Relaxed structures: TiCo3Al2

One point defect at a time was put into TiCo3Al2: Al vacancy (site 1 of 2); Co-on-Al antisite (site 2 of 2). The perfect cell has 24 atoms. Its lattice was held, and the atoms relaxed.

A neutral Al vacancy (site 1 of 2) in TiCo3Al2 (Pmma), 24-atom cell, relaxed in PBE:
{"group": "Fmm2", "cell": {"a": 5.835, "b": 11.574, "c": 17.292}, "sites": [["Al", "4a", 0, 0, 0.2086], ["Al", "4a", 0, 0, 0.3752], ["Al", "4a", 0, 0, 0.8723], ["Al", "8c", 0, 0.2496, 0.3738], ["Al", "8c", 0, 0.2499, 0.0418], ["Co", "16e", 0.249, 0.1249, 0.1251], ["Co", "16e", 0.2495, 0.1252, 0.291], ["Co", "16e", 0.25, 0.1241, 0.9583], ["Ti", "4a", 0, 0, 0.0414], ["Ti", "4a", 0, 0, 0.5452], ["Ti", "8c", 0, 0.2458, 0.7097]]}

A neutral Co-on-Al antisite (site 2 of 2) in TiCo3Al2 (Pmma), 24-atom cell, spin-polarized, relaxed in PBE:
{"group": "Fmm2", "cell": {"a": 5.835, "b": 11.574, "c": 17.292}, "sites": [["Al", "4a", 0, 0, 0.2889], ["Al", "4a", 0, 0, 0.6252], ["Al", "4a", 0, 0, 0.7913], ["Al", "8c", 0, 0.2468, 0.1251], ["Al", "8c", 0, 0.2499, 0.9591], ["Co", "4a", 0, 0, 0.1234], ["Co", "16e", 0.2478, 0.1244, 0.5426], ["Co", "16e", 0.2496, 0.1248, 0.8752], ["Co", "16e", 0.2496, 0.1249, 0.2072], ["Ti", "4a", 0, 0, 0.4595], ["Ti", "4a", 0, 0, 0.9635], ["Ti", "8c", 0, 0.2496, 0.2899]]}
